ZrWSn2Se6S2 (C2/m)

This crystal was built from ZrWSn2S8 (C2/m; itself made from SnS2 by substitution) by replacing 75% of the S by Se in an ordered pattern.

Method
Structure relaxed by r2SCAN in a DFT program. Relaxed separately: the hybrid HSE06 and PBEsol.

Computing times, on virtual CPUs of a shared AMD EPYC server
Method | k-points | One run
r2SCAN | 5×5×5 | 2.3 min on 1 CPU
PBEsol | 5×5×5 | 94 s on 1 CPU
r2SCAN+D3(BJ)-ATM | 5×5×5 | 94 s on 1 CPU
HSE06 | 5×5×5 | 2.5 min on 8 CPUs
One run is the wall time to compute the 12-atom cell from scratch, at fixed geometry with those k-points, plus any analysis of its bands, orbitals and charges, which differs between methods.

The formation energy's elemental references include the S8 molecule. HSE06 tends to make a metal's bands too wide and its moments too large, so a GGA is often nearer to measurement. The density of states is a broadened average over interpolated bands, and can be 20% or more from the value at the Fermi level itself.

Structure
The crystal is monoclinic, C2/m (No. 12), with a = 13.010 Å, b = 7.645 Å, c = 7.378 Å, β = 122.5°. Its sites are S 4i (0.2825, 0, 0.291); Se 8j (0.0009, 0.255, 0.738), 4i (0.7456, 0, 0.226); Zr 2b (0, 1/2, 0); Sn 4f (1/4, 1/4, 1/2); W 2d (0, 1/2, 1/2).

Properties
Property | Method and value
Formation energy (eV/atom) | r2SCAN gives −0.662, HSE06 gives −0.595, PBEsol gives −0.567
Volume per atom (Å³) | r2SCAN gives 25.80, HSE06 gives 25.79, PBEsol gives 24.55
Bulk modulus (GPa) | PBEsol gives 31
Density of states within 0.4 eV of E_F (states/eV per atom) | r2SCAN gives 0.41, HSE06 gives 0.31, PBEsol gives 0.46
Shear modulus (GPa) | PBEsol gives 17
Debye temperature from elasticity (K) | PBEsol gives 193

It has no band gap in r2SCAN, and the states at the Fermi level are mainly W d and Se p. It has none in HSE06 either.

Stability
At 0 K, r2SCAN finds it unstable, with imaginary vibration at the zone centre (down to 95i cm⁻¹).